Relaxed structures: CaHg2

One point defect at a time was put into CaHg2: Ca vacancy; Hg-on-Ca antisite; Hg vacancy. The perfect cell has 36 atoms. Its lattice was held, and the atoms relaxed.

CaHg2 (P6/mmm), relaxed in r2SCAN:
{"group": "P6/mmm", "cell": {"a": 4.924, "c": 3.614}, "sites": [["Ca", "1a", 0, 0, 0], ["Hg", "2d", "1/3", "2/3", 0.5]]}

CaHg2 (P6/mmm), relaxed in PBEsol:
{"group": "P6/mmm", "cell": {"a": 4.892, "c": 3.532}, "sites": [["Ca", "1a", 0, 0, 0], ["Hg", "2d", "1/3", "2/3", 0.5]]}

A neutral Ca vacancy in CaHg2 (P6/mmm), 36-atom cell, relaxed in r2SCAN:
{"group": "P6/mmm", "cell": {"a": 9.848, "c": 10.843}, "sites": [["Ca", "2e", 0, 0, 0.3222], ["Ca", "3f", 0, 0.5, 0], ["Ca", "6i", 0, 0.5, 0.3336], ["Hg", "2d", "1/3", "2/3", 0.5], ["Hg", "4h", "1/3", "2/3", 0.1621], ["Hg", "6m", 0.1662, 0.3325, 0.5], ["Hg", "12o", 0.1658, 0.3316, 0.1631]]}

A neutral Ca vacancy in CaHg2 (P6/mmm), 36-atom cell, relaxed in PBEsol:
{"group": "P6/mmm", "cell": {"a": 9.784, "c": 10.595}, "sites": [["Ca", "2e", 0, 0, 0.321], ["Ca", "3f", 0, 0.5, 0], ["Ca", "6i", 0, 0.5, 0.3334], ["Hg", "2d", "1/3", "2/3", 0.5], ["Hg", "4h", "1/3", "2/3", 0.1635], ["Hg", "6m", 0.1662, 0.3323, 0.5], ["Hg", "12o", 0.1658, 0.3315, 0.1615]]}

A neutral Hg-on-Ca antisite in CaHg2 (P6/mmm), 36-atom cell, relaxed in r2SCAN:
{"group": "P6/mmm", "cell": {"a": 9.848, "c": 10.843}, "sites": [["Ca", "2e", 0, 0, 0.3248], ["Ca", "3f", 0, 0.5, 0], ["Ca", "6i", 0, 0.5, 0.334], ["Hg", "1a", 0, 0, 0], ["Hg", "2d", "1/3", "2/3", 0.5], ["Hg", "4h", "1/3", "2/3", 0.1571], ["Hg", "6m", 0.1663, 0.3326, 0.5], ["Hg", "12o", 0.1667, 0.3334, 0.1699]]}

A neutral Hg-on-Ca antisite in CaHg2 (P6/mmm), 36-atom cell, relaxed in PBEsol:
{"group": "P6/mmm", "cell": {"a": 9.784, "c": 10.595}, "sites": [["Ca", "2e", 0, 0, 0.3241], ["Ca", "3f", 0, 0.5, 0], ["Ca", "6i", 0, 0.5, 0.3336], ["Hg", "1a", 0, 0, 0], ["Hg", "2d", "1/3", "2/3", 0.5], ["Hg", "4h", "1/3", "2/3", 0.1601], ["Hg", "6m", 0.1663, 0.3326, 0.5], ["Hg", "12o", 0.1665, 0.333, 0.1678]]}

A neutral Hg vacancy in CaHg2 (P6/mmm), 36-atom cell, relaxed in r2SCAN:
{"group": "P-6m2", "cell": {"a": 9.848, "c": 10.843}, "sites": [["Ca", "1d", "1/3", "2/3", 0.5], ["Ca", "2h", "1/3", "2/3", 0.1706], ["Ca", "3k", 0.3437, 0.1719, 0.5], ["Ca", "6n", 0.3253, 0.1626, 0.1693], ["Hg", "1e", "2/3", "1/3", 0], ["Hg", "2g", 0, 0, 0.3458], ["Hg", "2i", "2/3", "1/3", 0.32], ["Hg", "3j", 0.0051, 0.5025, 0], ["Hg", "3j", 0.1558, 0.3116, 0], ["Hg", "6n", 0.0002, 0.5001, 0.3283], ["Hg", "6n", 0.1664, 0.3327, 0.3359]]}

A neutral Hg vacancy in CaHg2 (P6/mmm), 36-atom cell, relaxed in PBEsol:
{"group": "P-6m2", "cell": {"a": 9.784, "c": 10.595}, "sites": [["Ca", "1d", "1/3", "2/3", 0.5], ["Ca", "2h", "1/3", "2/3", 0.1699], ["Ca", "3k", 0.348, 0.174, 0.5], ["Ca", "6n", 0.3222, 0.1611, 0.1687], ["Hg", "1e", "2/3", "1/3", 0], ["Hg", "2g", 0, 0, 0.3496], ["Hg", "2i", "2/3", "1/3", 0.3133], ["Hg", "3j", 0.003, 0.5015, 0], ["Hg", "3j", 0.1578, 0.3156, 0], ["Hg", "6n", 0.0002, 0.5001, 0.3265], ["Hg", "6n", 0.1664, 0.3327, 0.3378]]}
